Computed properties of Ti5N4 (I4/m)

Ti5N4 was derived from Hf5N4 (I4/m) by replacing Hf by Ti.

Method
r2SCAN: meta-GGA DFT (VASP), gave the structure
PBEsol: plane-wave DFT (VASP), relaxed for itself
MACE-MPA-0: machine-learned potential, relaxed for itself

Computing times, on virtual CPUs of a shared AMD EPYC server
Method | k-points | One run
r2SCAN (VASP) | 9×9×9 | 2.8 min on 6 CPUs
PBEsol (VASP) | 9×9×9 | 3.3 min on 2 CPUs
MACE-MPA-0 | n/a | under 1 s on 1 CPU
One run is the wall time to compute the 9-atom cell from scratch, at fixed geometry with those k-points, plus any analysis of its bands, orbitals and charges, which differs between methods.

The density of states is a broadened average over interpolated bands, and can be 20% or more from the value at the Fermi level itself.

Structure
data_Ti5N4
_symmetry_space_group_name_H-M 'I4/m'
_symmetry_Int_Tables_number 87
_cell_length_a 6.678
_cell_length_b 6.678
_cell_length_c 4.255
_cell_angle_alpha 90
_cell_angle_beta 90
_cell_angle_gamma 90
loop_
_atom_site_label
_atom_site_fract_x
_atom_site_fract_y
_atom_site_fract_z
N1 0.2996 0.1005 0
Ti1 0 0 0
Ti2 0.1883 0.3904 0

Properties
Property | Method and value
Formation energy (eV/atom) | r2SCAN gives −1.837, PBEsol gives −1.837, MACE-MPA-0 gives −1.681
Volume per atom (Å³) | r2SCAN gives 10.54, PBEsol gives 10.31, MACE-MPA-0 gives 10.74
Bulk modulus (GPa) | MACE-MPA-0 gives 215
Density of states at E_F (states/eV per atom) | r2SCAN gives 0.54, PBEsol gives 0.54

It has no band gap in r2SCAN, and the states at the Fermi level are mainly Ti d.

Stability
At 0 K, MACE-MPA-0 finds no imaginary vibration in a supercell of 72 atoms.